Crystal record: LuZrGe (P4/nmm)

LuZrGe was modelled from ScZrGe (P4/nmm) by replacing Sc by Lu.

Method
r2SCAN: meta-GGA DFT, gave the structure
HSE06: hybrid DFT, relaxed for itself

Computing times, on virtual CPUs of a shared AMD EPYC server
Method | k-points | One run
r2SCAN | 10×10×5 | 82 s on 1 CPU
r2SCAN+D3(BJ)-ATM | 10×10×5 | 49 s on 1 CPU
HSE06 | 8×8×4 | 88 s on 6 CPUs
One run is the wall time to compute the 6-atom cell from scratch, at fixed geometry with those k-points, plus any analysis of its bands, orbitals and charges, which differs between methods.

The plasma energy is the unscreened one, from the bands' slopes on the Fermi surface, which was sampled on a fine grid of its own, and not on the k-mesh. It is not the plasmon's energy, which is shifted by transitions between bands. Among metals that have been measured, Drude fits to optical data mostly come within 10% of such values for simple and noble metals. They are up to about 40% lower for transition metals and their compounds, and lower still for strongly correlated ones. The mean over directions is a root mean square, and can be far from the value in any one direction: here the values in the basal plane and along c differ by a factor of up to 1.9. The resistivity is only the part that phonons cause in a perfect, ordered crystal, by the Boltzmann equation with harmonic phonons and no thermal expansion. In tests, half of 74 compounds measured 1.1 to 2 times r2SCAN's value, or 1.2 to 2.1 times PBEsol's, in part from their defects. A quarter measured more, carbides often several times as much, and a few about a third less than was computed. The mean over directions is the inverse of the mean conductivity, and is near a polycrystal's value. HSE06 tends to make a metal's bands too wide and its moments too large, so a GGA is often nearer to measurement.

Structure
The crystal is tetragonal, P4/nmm (No. 129, origin choice 1), with a = 4.145 Å, c = 7.730 Å. Its sites are Lu 2c (1/2, 0, 0.348); Ge 2c (0, 1/2, 0.271); Zr 2a (0, 0, 0).

Properties
Property | Method and value
Formation energy (eV/atom) | r2SCAN gives −0.784, HSE06 gives −0.785
Volume per atom (Å³) | r2SCAN gives 22.13, HSE06 gives 22.38
Resistivity from phonons at 300 K (mean over directions), in μΩ cm | r2SCAN gives 44.3
Drude plasma energy (mean over directions), in eV | r2SCAN gives 3.03

It has no band gap in r2SCAN, and the states at the Fermi level are mainly Zr d and Lu d. It has none in HSE06 either.

Stability
At 0 K, r2SCAN finds no imaginary vibration in a supercell of 108 atoms.